Tetragonal Pd8Te from first principles

The starting structure is a calculated one from the Alexandria database (agm003300515).

Method
Our DFT code relaxed the cell in r2SCAN, with our DFT code's soft PAW datasets, plane waves to 500 eV, Gaussian smearing of 0.1 eV. That geometry also served for the hybrid HSE06 (our DFT code). A copy was also relaxed with PBEsol (our DFT code) and the machine-learned potential PET-MAD-S 1.6.

Computing times, on virtual CPUs of a shared AMD EPYC server
Method | k-points | One run
r2SCAN (our DFT code) | 8×8×8 | 61 s on 1 CPU
r2SCAN (VASP) | 8×8×8 | not given
PBEsol (our DFT code) | 8×8×8 | 58 s on 1 CPU
r2SCAN+SOC (our DFT code) | 8×8×8 | 88 s on 4 CPUs
r2SCAN-L (VASP) | 8×8×8 | not given
HISS (our DFT code) | 8×8×8 | 49 s on 16 CPUs
HSE06 (our DFT code) | 8×8×8 | 46 s on 16 CPUs
PET-MAD-S 1.6 | n/a | under 1 s on 1 CPU
One run is the wall time to compute the 9-atom cell from scratch, at fixed geometry with those k-points, plus any analysis of its bands, orbitals and charges, which differs between methods.

HSE06 tends to make a metal's bands too wide and its moments too large, so a GGA is often nearer to measurement. The density of states is a broadened average over interpolated bands, and can be 20% or more from the value at the Fermi level itself.

Structure
The crystal is tetragonal, I4/mmm (No. 139), with a = 8.318 Å, c = 4.052 Å. Its sites are Pd 8h (0.331, 0.331, 0), 8i (0, 0.334, 0); Te 2a (0, 0, 0).

Properties
Formation energy (eV/atom): r2SCAN gives −0.135, PBEsol gives −0.147, PET-MAD-S 1.6 gives −0.117
Volume per atom (Å³): r2SCAN gives 15.57, PBEsol gives 15.18, PET-MAD-S 1.6 gives 15.54
Bulk modulus (GPa): PBEsol gives 187, PET-MAD-S 1.6 gives 158
Density of states at E_F (states/eV per atom): r2SCAN gives 0.98, HSE06 gives 0.64, PBEsol gives 1.03
Shear modulus (GPa): PBEsol gives 41, PET-MAD-S 1.6 gives 30
Debye temperature from elasticity (K): PBEsol gives 253, PET-MAD-S 1.6 gives 218
Highest phonon at Γ (cm⁻¹): PBEsol gives 193, PET-MAD-S 1.6 gives 178

It has no band gap in r2SCAN, and the states at the Fermi level are mainly Pd d. It has none in HISS or HSE06 either.

Stability
At 0 K, PBEsol finds no imaginary vibration at the zone centre, though PET-MAD-S 1.6 finds a vibration that is very soft or unstable.